Relaxed structures: MnAu2Ga

In MnAu2Ga, one Ga atom in 8 was replaced by Ge or Cd. All runs used one cell of 32 atoms, in which the atoms and the lattice relaxed.

MnAu2Ga (Fm-3m), spin-polarized, relaxed in BEEF-vdW (VASP):
{"group": "Fm-3m", "cell": {"a": 6.521}, "sites": [["Au", "8c", 0.25, 0.25, 0.25], ["Ga", "4b", 0, 0, 0.5], ["Mn", "4a", 0, 0, 0]]}

MnAu2Ga (Fm-3m), spin-polarized, relaxed in r2SCAN+rVV10 (our DFT code):
{"group": "Fm-3m", "cell": {"a": 6.372}, "sites": [["Au", "8c", 0.25, 0.25, 0.25], ["Ga", "4b", 0, 0, 0.5], ["Mn", "4a", 0, 0, 0]]}

Ge substituting for Ga in MnAu2Ga (Fm-3m), 1 in 8, spin-polarized, relaxed in r2SCAN (our DFT code):
{"group": "Fm-3m", "cell": {"a": 12.842}, "sites": [["Au", "32f", 0.1239, 0.1239, 0.1239], ["Au", "32f", 0.1277, 0.1277, 0.3723], ["Ga", "4a", 0, 0, 0], ["Ga", "24d", 0, 0.25, 0.25], ["Ge", "4b", 0, 0, 0.5], ["Mn", "8c", 0.25, 0.25, 0.25], ["Mn", "24e", 0, 0, 0.2519]]}

Ge substituting for Ga in MnAu2Ga (Fm-3m), 1 in 8, spin-polarized, relaxed in PBEsol (our DFT code):
{"group": "Fm-3m", "cell": {"a": 12.668}, "sites": [["Au", "32f", 0.1241, 0.1241, 0.1241], ["Au", "32f", 0.1272, 0.1272, 0.3728], ["Ga", "4a", 0, 0, 0], ["Ga", "24d", 0, 0.25, 0.25], ["Ge", "4b", 0, 0, 0.5], ["Mn", "8c", 0.25, 0.25, 0.25], ["Mn", "24e", 0, 0, 0.2517]]}

Ge substituting for Ga in MnAu2Ga (Fm-3m), 1 in 8, spin-polarized, relaxed in BEEF-vdW (VASP):
{"group": "Fm-3m", "cell": {"a": 13.07}, "sites": [["Au", "32f", 0.1242, 0.1242, 0.1242], ["Au", "32f", 0.1271, 0.1271, 0.3729], ["Ga", "4a", 0, 0, 0], ["Ga", "24d", 0, 0.25, 0.25], ["Ge", "4b", 0, 0, 0.5], ["Mn", "8c", 0.25, 0.25, 0.25], ["Mn", "24e", 0, 0, 0.2514]]}

Ge substituting for Ga in MnAu2Ga (Fm-3m), 1 in 8, spin-polarized, relaxed in r2SCAN+rVV10 (our DFT code):
{"group": "Fm-3m", "cell": {"a": 12.769}, "sites": [["Au", "32f", 0.1239, 0.1239, 0.1239], ["Au", "32f", 0.1276, 0.1276, 0.3724], ["Ga", "4a", 0, 0, 0], ["Ga", "24d", 0, 0.25, 0.25], ["Ge", "4b", 0, 0, 0.5], ["Mn", "8c", 0.25, 0.25, 0.25], ["Mn", "24e", 0, 0, 0.2519]]}

Cd substituting for Ga in MnAu2Ga (Fm-3m), 1 in 8, spin-polarized, relaxed in r2SCAN (our DFT code):
{"group": "Fm-3m", "cell": {"a": 12.852}, "sites": [["Au", "32f", 0.1242, 0.1242, 0.1242], ["Au", "32f", 0.1285, 0.1285, 0.3715], ["Cd", "4b", 0, 0, 0.5], ["Ga", "4a", 0, 0, 0], ["Ga", "24d", 0, 0.25, 0.25], ["Mn", "8c", 0.25, 0.25, 0.25], ["Mn", "24e", 0, 0, 0.2522]]}

Cd substituting for Ga in MnAu2Ga (Fm-3m), 1 in 8, spin-polarized, relaxed in PBEsol (our DFT code):
{"group": "Fm-3m", "cell": {"a": 12.678}, "sites": [["Au", "32f", 0.1242, 0.1242, 0.1242], ["Au", "32f", 0.1286, 0.1286, 0.3714], ["Cd", "4b", 0, 0, 0.5], ["Ga", "4a", 0, 0, 0], ["Ga", "24d", 0, 0.25, 0.25], ["Mn", "8c", 0.25, 0.25, 0.25], ["Mn", "24e", 0, 0, 0.2526]]}

Cd substituting for Ga in MnAu2Ga (Fm-3m), 1 in 8, spin-polarized, relaxed in BEEF-vdW (VASP):
{"group": "Fm-3m", "cell": {"a": 13.084}, "sites": [["Au", "32f", 0.1243, 0.1243, 0.1243], ["Au", "32f", 0.1282, 0.1282, 0.3718], ["Cd", "4b", 0, 0, 0.5], ["Ga", "4a", 0, 0, 0], ["Ga", "24d", 0, 0.25, 0.25], ["Mn", "8c", 0.25, 0.25, 0.25], ["Mn", "24e", 0, 0, 0.252]]}

Cd substituting for Ga in MnAu2Ga (Fm-3m), 1 in 8, spin-polarized, relaxed in r2SCAN+rVV10 (our DFT code):
{"group": "Fm-3m", "cell": {"a": 12.781}, "sites": [["Au", "32f", 0.1243, 0.1243, 0.1243], ["Au", "32f", 0.1284, 0.1284, 0.3716], ["Cd", "4b", 0, 0, 0.5], ["Ga", "4a", 0, 0, 0], ["Ga", "24d", 0, 0.25, 0.25], ["Mn", "8c", 0.25, 0.25, 0.25], ["Mn", "24e", 0, 0, 0.2522]]}
